Relaxed structures: Ta4Ru5Zn

Films of Ta4Ru5Zn with (110) faces were cut to different thicknesses. Each has the bulk's composition, and bare surfaces. The in-plane lattice was held at the bulk's, and all atoms relaxed.

The (110) surface of Ta4Ru5Zn (P4/mmm), 4.5 Å film, relaxed in r2SCAN:
20
Lattice="15.3107 0 0 0 4.4656 0 0 0 15.2265" pbc="T T F"
Zn 7.655 2.233 6.358
Ta 1.599 2.233 6.53
Ta 4.797 2.233 6.546
Ta 10.514 2.233 6.546
Ta 13.712 2.233 6.53
Ru 6.146 0 6.635
Ru 9.164 0 6.635
Ru 0 0 6.673
Ru 3.077 0 6.656
Ru 12.234 0 6.656
Ru 0 2.233 8.553
Ru 3.077 2.233 8.57
Ru 6.146 2.233 8.591
Ru 9.164 2.233 8.591
Ru 12.234 2.233 8.57
Ta 1.599 0 8.697
Ta 4.797 0 8.681
Ta 10.514 0 8.681
Ta 13.712 0 8.697
Zn 7.655 0 8.869

The (110) surface of Ta4Ru5Zn (P4/mmm), 4.5 Å film, relaxed in PBEsol:
20
Lattice="15.1808 0 0 0 4.4527 0 0 0 15.2265" pbc="T T F"
Zn 7.59 2.226 6.309
Ta 1.59 2.226 6.535
Ta 4.768 2.226 6.543
Ta 10.412 2.226 6.543
Ta 13.591 2.226 6.535
Ru 0 0 6.679
Ru 3.069 0 6.663
Ru 6.128 0 6.651
Ru 9.053 0 6.651
Ru 12.112 0 6.663
Ru 0 2.226 8.547
Ru 3.069 2.226 8.564
Ru 6.128 2.226 8.575
Ru 9.053 2.226 8.575
Ru 12.112 2.226 8.564
Ta 1.59 0 8.691
Ta 4.768 0 8.683
Ta 10.412 0 8.683
Ta 13.591 0 8.691
Zn 7.59 0 8.918

The (110) surface of Ta4Ru5Zn (P4/mmm), 6.7 Å film, relaxed in r2SCAN:
30
Lattice="15.3107 0 0 0 4.4656 0 0 0 17.453" pbc="T T F"
Zn 7.655 2.233 6.259
Ta 1.591 2.233 6.457
Ta 4.785 2.233 6.494
Ta 10.526 2.233 6.494
Ta 13.72 2.233 6.457
Ru 6.186 0 6.627
Ru 9.124 0 6.627
Ru 0 0 6.665
Ru 3.095 0 6.666
Ru 12.216 0 6.666
Ta 1.579 0 8.727
Ta 4.761 0 8.727
Zn 7.655 0 8.727
Ta 10.55 0 8.727
Ta 13.732 0 8.727
Ru 0 2.233 8.727
Ru 3.049 2.233 8.727
Ru 6.12 2.233 8.727
Ru 9.191 2.233 8.727
Ru 12.262 2.233 8.727
Ru 0 0 10.788
Ru 3.095 0 10.787
Ru 6.186 0 10.826
Ru 9.124 0 10.826
Ru 12.216 0 10.787
Ta 1.591 2.233 10.996
Ta 4.785 2.233 10.959
Ta 10.526 2.233 10.959
Ta 13.72 2.233 10.996
Zn 7.655 2.233 11.194

The (110) surface of Ta4Ru5Zn (P4/mmm), 6.7 Å film, relaxed in PBEsol:
30
Lattice="15.1808 0 0 0 4.4527 0 0 0 17.453" pbc="T T F"
Zn 7.59 2.226 6.258
Ta 1.579 2.226 6.475
Ta 4.751 2.226 6.509
Ta 10.43 2.226 6.509
Ta 13.602 2.226 6.475
Ru 6.144 0 6.63
Ru 9.037 0 6.63
Ru 0 0 6.669
Ru 3.077 0 6.667
Ru 12.104 0 6.667
Ta 1.571 0 8.727
Ta 4.728 0 8.727
Zn 7.59 0 8.727
Ta 10.453 0 8.727
Ta 13.61 0 8.727
Ru 0 2.226 8.727
Ru 3.036 2.226 8.727
Ru 6.096 2.226 8.727
Ru 9.085 2.226 8.727
Ru 12.145 2.226 8.727
Ru 0 0 10.784
Ru 3.077 0 10.786
Ru 6.144 0 10.823
Ru 9.037 0 10.823
Ru 12.104 0 10.786
Ta 4.751 2.226 10.944
Ta 10.43 2.226 10.944
Ta 1.579 2.226 10.978
Ta 13.602 2.226 10.978
Zn 7.59 2.226 11.195

The (110) surface of Ta4Ru5Zn (P4/mmm), 8.9 Å film, relaxed in r2SCAN:
40
Lattice="15.3107 0 0 0 4.4656 0 0 0 19.6795" pbc="T T F"
Zn 7.655 2.233 6.253
Ta 1.592 2.233 6.434
Ta 13.719 2.233 6.434
Ta 4.796 2.233 6.464
Ta 10.514 2.233 6.464
Ru 6.196 0 6.648
Ru 9.115 0 6.648
Ru 0 0 6.681
Ru 3.084 0 6.672
Ru 12.227 0 6.672
Ta 1.591 0 8.682
Ta 4.786 0 8.68
Ta 10.525 0 8.68
Ta 13.72 0 8.682
Ru 0 2.233 8.716
Ru 3.074 2.233 8.707
Ru 6.132 2.233 8.703
Ru 9.179 2.233 8.703
Ru 12.237 2.233 8.707
Zn 7.655 0 8.79
Zn 7.655 2.233 10.89
Ru 0 0 10.964
Ru 3.074 0 10.973
Ru 6.132 0 10.977
Ru 9.179 0 10.977
Ru 12.237 0 10.973
Ta 1.591 2.233 10.998
Ta 4.786 2.233 10.999
Ta 10.525 2.233 10.999
Ta 13.72 2.233 10.998
Ru 0 2.233 12.998
Ru 3.084 2.233 13.008
Ru 6.196 2.233 13.032
Ru 9.115 2.233 13.032
Ru 12.227 2.233 13.008
Ta 1.592 0 13.245
Ta 4.796 0 13.216
Ta 10.514 0 13.216
Ta 13.719 0 13.245
Zn 7.655 0 13.427

The (110) surface of Ta4Ru5Zn (P4/mmm), 8.9 Å film, relaxed in PBEsol:
40
Lattice="15.1808 0 0 0 4.4527 0 0 0 19.6795" pbc="T T F"
Zn 7.59 2.226 6.253
Ta 1.578 2.226 6.464
Ta 4.758 2.226 6.482
Ta 10.423 2.226 6.482
Ta 13.603 2.226 6.464
Ru 0 0 6.688
Ru 3.064 0 6.681
Ru 6.154 0 6.657
Ru 9.026 0 6.657
Ru 12.116 0 6.681
Ta 1.58 0 8.695
Ta 4.75 0 8.69
Ta 10.431 0 8.69
Ta 13.6 0 8.695
Ru 0 2.226 8.713
Ru 3.06 2.226 8.71
Ru 6.097 2.226 8.698
Ru 9.084 2.226 8.698
Ru 12.12 2.226 8.71
Zn 7.59 0 8.797
Zn 7.59 2.226 10.883
Ru 0 0 10.966
Ru 3.06 0 10.97
Ru 6.097 0 10.981
Ru 9.084 0 10.981
Ru 12.12 0 10.97
Ta 1.58 2.226 10.985
Ta 4.75 2.226 10.99
Ta 10.431 2.226 10.99
Ta 13.6 2.226 10.985
Ru 0 2.226 12.992
Ru 3.064 2.226 12.999
Ru 6.154 2.226 13.023
Ru 9.026 2.226 13.023
Ru 12.116 2.226 12.999
Ta 1.578 0 13.215
Ta 4.758 0 13.198
Ta 10.423 0 13.198
Ta 13.603 0 13.215
Zn 7.59 0 13.426
